Relaxed structures: TiCo2Al2

Hydrostatic pressure was applied to TiCo2Al2. The atoms and the lattice relaxed at each pressure.

TiCo2Al2 (I4/mmm), spin-polarized, relaxed in optB86b-vdW (VASP):
{"group": "I4/mmm", "cell": {"a": 2.768, "c": 17.186}, "sites": [["Al", "4e", 0, 0, 0.3803], ["Co", "4e", 0, 0, 0.2091], ["Ti", "2a", 0, 0, 0]]}

TiCo2Al2 (I4/mmm), spin-polarized, relaxed in r2SCAN (our DFT code) (doubtful):
{"group": "I4/mmm", "cell": {"a": 2.821, "c": 16.849}, "sites": [["Al", "4e", 0, 0, 0.3785], ["Co", "4e", 0, 0, 0.2108], ["Ti", "2a", 0, 0, 0]]}

TiCo2Al2 (I4/mmm), spin-polarized, relaxed in SCAN+rVV10 (VASP) (doubtful):
{"group": "I4/mmm", "cell": {"a": 2.866, "c": 16.312}, "sites": [["Al", "4e", 0, 0, 0.3768], ["Co", "4e", 0, 0, 0.2094], ["Ti", "2a", 0, 0, 0]]}

TiCo2Al2 (I4/mmm), spin-polarized, relaxed in LDA (CP2K):
{"group": "I4/mmm", "cell": {"a": 2.722, "c": 16.92}, "sites": [["Al", "4e", 0, 0, 0.3803], ["Co", "4e", 0, 0, 0.2088], ["Ti", "2a", 0, 0, 0]]}

TiCo2Al2 (I4/mmm), at 2 GPa, spin-polarized, relaxed in PBEsol (our DFT code):
{"group": "I4/mmm", "cell": {"a": 2.739, "c": 17.092}, "sites": [["Al", "4e", 0, 0, 0.3805], ["Co", "4e", 0, 0, 0.209], ["Ti", "2a", 0, 0, 0]]}

TiCo2Al2 (I4/mmm), at 2 GPa, spin-polarized, relaxed in optB86b-vdW (VASP):
{"group": "I4/mmm", "cell": {"a": 2.756, "c": 17.105}, "sites": [["Al", "4e", 0, 0, 0.3805], ["Co", "4e", 0, 0, 0.2089], ["Ti", "2a", 0, 0, 0]]}

TiCo2Al2 (I4/mmm), at 2 GPa, spin-polarized, relaxed in r2SCAN (our DFT code) (doubtful):
{"group": "I4/mmm", "cell": {"a": 2.807, "c": 16.774}, "sites": [["Al", "4e", 0, 0, 0.3787], ["Co", "4e", 0, 0, 0.2105], ["Ti", "2a", 0, 0, 0]]}

TiCo2Al2 (I4/mmm), at 2 GPa, spin-polarized, relaxed in HSE06 (our DFT code) (doubtful):
{"group": "I4/mmm", "cell": {"a": 2.913, "c": 16.141}, "sites": [["Al", "4e", 0, 0, 0.3811], ["Co", "4e", 0, 0, 0.2086], ["Ti", "2a", 0, 0, 0]]}

TiCo2Al2 (I4/mmm), at 4 GPa, spin-polarized, relaxed in PBEsol (our DFT code):
{"group": "I4/mmm", "cell": {"a": 2.729, "c": 17.018}, "sites": [["Al", "4e", 0, 0, 0.3807], ["Co", "4e", 0, 0, 0.2089], ["Ti", "2a", 0, 0, 0]]}

TiCo2Al2 (I4/mmm), at 4 GPa, spin-polarized, relaxed in optB86b-vdW (VASP):
{"group": "I4/mmm", "cell": {"a": 2.745, "c": 17.021}, "sites": [["Al", "4e", 0, 0, 0.3807], ["Co", "4e", 0, 0, 0.2087], ["Ti", "2a", 0, 0, 0]]}

TiCo2Al2 (I4/mmm), at 4 GPa, spin-polarized, relaxed in r2SCAN (our DFT code) (doubtful):
{"group": "I4/mmm", "cell": {"a": 2.811, "c": 16.46}, "sites": [["Al", "4e", 0, 0, 0.3801], ["Co", "4e", 0, 0, 0.2103], ["Ti", "2a", 0, 0, 0]]}

TiCo2Al2 (I4/mmm), at 4 GPa, spin-polarized, relaxed in HSE06 (our DFT code) (doubtful):
{"group": "I4/mmm", "cell": {"a": 2.9, "c": 16.055}, "sites": [["Al", "4e", 0, 0, 0.3811], ["Co", "4e", 0, 0, 0.2085], ["Ti", "2a", 0, 0, 0]]}

TiCo2Al2 (I4/mmm), at 6 GPa, spin-polarized, relaxed in PBEsol (our DFT code):
{"group": "I4/mmm", "cell": {"a": 2.719, "c": 16.941}, "sites": [["Al", "4e", 0, 0, 0.3809], ["Co", "4e", 0, 0, 0.2087], ["Ti", "2a", 0, 0, 0]]}

TiCo2Al2 (I4/mmm), at 6 GPa, spin-polarized, relaxed in optB86b-vdW (VASP):
{"group": "I4/mmm", "cell": {"a": 2.736, "c": 16.941}, "sites": [["Al", "4e", 0, 0, 0.3809], ["Co", "4e", 0, 0, 0.2086], ["Ti", "2a", 0, 0, 0]]}

TiCo2Al2 (I4/mmm), at 6 GPa, spin-polarized, relaxed in r2SCAN (our DFT code) (doubtful):
{"group": "I4/mmm", "cell": {"a": 2.797, "c": 16.417}, "sites": [["Al", "4e", 0, 0, 0.3802], ["Co", "4e", 0, 0, 0.21], ["Ti", "2a", 0, 0, 0]]}

TiCo2Al2 (I4/mmm), at 6 GPa, spin-polarized, relaxed in HSE06 (our DFT code) (doubtful):
{"group": "I4/mmm", "cell": {"a": 2.887, "c": 15.976}, "sites": [["Al", "4e", 0, 0, 0.3812], ["Co", "4e", 0, 0, 0.2083], ["Ti", "2a", 0, 0, 0]]}

TiCo2Al2 (I4/mmm), at 6 GPa, spin-polarized, relaxed in LDA (CP2K):
{"group": "I4/mmm", "cell": {"a": 2.694, "c": 16.69}, "sites": [["Al", "4e", 0, 0, 0.3809], ["Co", "4e", 0, 0, 0.2083], ["Ti", "2a", 0, 0, 0]]}
